Crystal record: MnCuCoAl (F-43m)

MnCuCoAl was derived from MnRhCoGa (F-43m) by replacing Ga by Al, then replacing Rh by Cu.

We optimised the atoms and lattice with plane-wave r2SCAN in our DFT code, keeping the symmetry. For comparison we relaxed it with the hybrid HSE06 (our DFT code) and PBEsol (our DFT code).

Computing times, on virtual CPUs of a shared AMD EPYC server
Method | k-points | One run
r2SCAN (our DFT code) | 10×10×10 | 34 s on 1 CPU
r2SCAN (GPAW) | 10×10×10 | not given
PBEsol (our DFT code) | 10×10×10 | 29 s on 1 CPU
OFR2 (VASP) | 10×10×10 | not given
r2SCAN+rVV10 (our DFT code) | 10×10×10 | 21 s on 1 CPU
HSE06 (our DFT code) | 8×8×8 | 37 s on 4 CPUs
HSE12s (our DFT code) | 8×8×8 | 34 s on 6 CPUs
RPA@PBEsol (VASP) | n/a | not given
PBEsol+DMFT (w2dynamics) | 18×18×18 | not given
One run is the wall time to compute the 4-atom cell from scratch, at fixed geometry with those k-points, plus any analysis of its bands, orbitals and charges, which differs between methods. The RPA's time for a cell covers about twenty starts of its program, on the primitive cell and several k-meshes, which count as one run. DMFT's k-points and times are for primitive cells, which can have fewer atoms, and one run covers its bands and all the iterations of its loop.

r2SCAN tends to overstate a metal's moments. The formation energy's elemental references include antiferromagnetic fcc Mn. HSE06 tends to make a metal's bands too wide and its moments too large, so a GGA is often nearer to measurement. The density of states is a broadened average over interpolated bands, and can be 20% or more from the value at the Fermi level itself. Bulk MnCuCoAl was computed with parallel spins. At its relaxed geometry under PBEsol, one antiparallel start ends within 15 meV per magnetic atom, so the true order is left open. That test may not hold for r2SCAN, which finds much larger moments.

The crystal is cubic (F-43m). Its primitive cell in POSCAR format:
MnCuCoAl
1.0
0 2.922 2.922
2.922 0 2.922
2.922 2.922 0
Mn Co Al Cu
1 1 1 1
Direct
0 0 0
0.75 0.75 0.75
0.5 0.5 0.5
0.25 0.25 0.25

Formation energy (eV/atom): r2SCAN gives −0.290, HSE06 gives −0.342, PBEsol gives −0.168
Spin moment per atom (μB): r2SCAN gives 1.30, HSE06 gives 1.47, PBEsol gives 1.00
Volume per atom (Å³): r2SCAN gives 12.47, HSE06 gives 13.27, PBEsol gives 11.81
Bulk modulus (GPa): r2SCAN gives 134, HSE06 gives 116, PBEsol gives 164
Density of states at E_F (states/eV per atom): r2SCAN gives 0.45, HSE06 gives 0.18, PBEsol gives 0.69
Shear modulus (GPa): r2SCAN gives 73, HSE06 gives 73, PBEsol gives 61

It has no band gap in r2SCAN. It has none in HSE06 or HSE12s either. The machine-learned potential SevenNet-0 disagrees on the shear modulus, giving 29 GPa. Dynamical mean-field theory (PBEsol+DMFT in w2dynamics; U = 7.3 eV and J = 0.88 eV on Co d; U = 6 eV and J = 0.76 eV on Mn d) describes the paramagnet at 600 K. Such results depend on U and J. The paramagnet is a bad metal, in which d electrons of Mn scatter too strongly to form quasiparticles, so it has no mass enhancement. It has unscreened d moments of up to 3.3 μB.

At 0 K, PBEsol finds no imaginary vibration at the zone centre. The RPA's numerical error is about 5 meV per atom in a crystal with a clear gap and 15 in one without (40 in a magnetic metal), or at times three times that, so it doesn't resolve smaller differences. Its formation energies count from magnetic elements whose own energies can be 0.1 to 0.2 eV per atom off. In RPA@PBEsol (VASP), at the r2SCAN geometry and so with some strain energy, this crystal's formation energy from the elements is −0.198 eV/atom.